Crystal record: RhCo2Ni (I4/mmm)

The starting structure is a calculated one from the Alexandria database (agm003176460).

Method
VASP relaxed the cell in r2SCAN, with PBE PAW potentials (Co, Ni, Rh_pv), a 450 eV cutoff, Gaussian smearing of 0.1 eV. That geometry also served for vdW-DF2 (VASP). A copy was also relaxed with PBEsol (Quantum ESPRESSO) and the machine-learned potential SevenNet-l3i5.

Computing times, on virtual CPUs of a shared AMD EPYC server
Method | k-points | One run
r2SCAN (VASP) | 15×15×15 | not given
PBEsol (Quantum ESPRESSO) | 15×15×15 | 4.5 min on 8 CPUs
vdW-DF2 (VASP) | 15×15×15 | not given
SevenNet-l3i5 | n/a | under 1 s on 1 CPU
PBEsol+DMFT (w2dynamics) | 10×10×10 | not given
One run is the wall time to compute the 4-atom cell from scratch, at fixed geometry with those k-points, plus any analysis of its bands, orbitals and charges, which differs between methods. DMFT's k-points and times are for primitive cells, which can have fewer atoms, and one run covers its bands and all the iterations of its loop.

r2SCAN tends to overstate a metal's moments. The Fermi velocity is from interpolated bands, which at times puts it 10 to 20% too low. vdW-DF2 is the second nonlocal van der Waals functional, made for molecules. The density of states is a broadened average over interpolated bands, and can be 20% or more from the value at the Fermi level itself. Bulk RhCo2Ni was computed with parallel spins. At its relaxed geometry under PBEsol, the lower of two antiparallel starts ends within 15 meV per magnetic atom, so the true order is left open.

Structure
The crystal is tetragonal, I4/mmm (No. 139), with a = 3.624 Å, c = 7.165 Å. Its sites are Co 4d (0, 1/2, 1/4); Ni 2a (0, 0, 0); Rh 2b (0, 0, 1/2).

Stability
At 0 K, SevenNet-l3i5 finds it unstable, with imaginary vibration in a supercell of 32 atoms (down to 45i cm⁻¹).

Properties
Property | r2SCAN | PBEsol | SevenNet-l3i5 | vdW-DF2
Formation energy (eV/atom) | −0.018 | 0.043 | 0.037 | n/a
Spin moment per atom (μB) | 1.42 | 1.26 | n/a | 1.20
Volume per atom (Å³) | 11.76 | 11.39 | 11.60 | n/a
Bulk modulus (GPa) | n/a | n/a | 243 | n/a
Density of states at E_F (states/eV per atom) | 0.79 | 1.17 | n/a | 1.33
Mean Fermi velocity (10⁵ m/s) | 3.5 | 2.6 | n/a | 2.4

It has no band gap in r2SCAN. Dynamical mean-field theory (PBEsol+DMFT in w2dynamics; U = 7.3 eV and J = 0.88 eV on Co d; U = 8.5 eV and J = 0.93 eV on Ni d; U = 4.5 eV and J = 0.67 eV on Rh d) describes the paramagnet at 600 K. Such results depend on U and J. The paramagnet is a Fermi liquid. It has a mass enhancement of 2.3 and unscreened d moments of up to 1.0 μB.